Computed properties of Nb3Zr3N4 (P4mm)

This crystal was modelled from Nb3Mo3N4 (P4mm; itself made from Ta3Mo3N4 by substitution) by replacing Mo by V, then replacing V by Zr.

How was it computed?
Structure relaxed by PBEsol in the program VASP. Relaxed separately: the machine-learned potential SevenNet-l3i5.

Computing times, on virtual CPUs of a shared server
Method | k-points | One run
PBEsol (VASP) | 10×10×3 | 2.6 min on 2 CPUs
r2SCAN (VASP) | 10×10×3 | 6.7 min on 2 CPUs
SevenNet-l3i5 | n/a | 1 s on 1 CPU
One run is the wall time to compute the 10-atom cell from scratch, at fixed geometry with those k-points, plus any analysis of its bands, orbitals and charges, which differs between methods.

The density of states is a broadened average over interpolated bands, and can be 20% or more from the value at the Fermi level itself.

Where are the atoms?
The crystal is tetragonal (P4mm). Its primitive cell in POSCAR format:
Nb3Zr3N4
1.0
3.123 0 0
0 3.123 0
0 0 13.5552
N Nb Zr
4 3 3
Direct
0.5 0.5 0.3367
0 0 0.8346
0 0 0.165
0.5 0.5 0.6635
0 0 0.6757
0 0 0.3298
0.5 0.5 0.8222
0 0 0.9966
0.5 0.5 0.5004
0.5 0.5 0.1754

What does the calculation predict?
Formation energy (eV/atom): PBEsol gives −1.246, SevenNet-l3i5 gives −1.070
Volume per atom (Å³): PBEsol gives 13.22, SevenNet-l3i5 gives 13.55
Bulk modulus (GPa): SevenNet-l3i5 gives 191
Density of states at E_F (states/eV per atom): PBEsol gives 0.70

It has no band gap in PBEsol, and the states at the Fermi level are mainly Nb d and Zr d.

What is known of its stability?
At 0 K, SevenNet-l3i5 finds no imaginary vibration in a supercell of 40 atoms.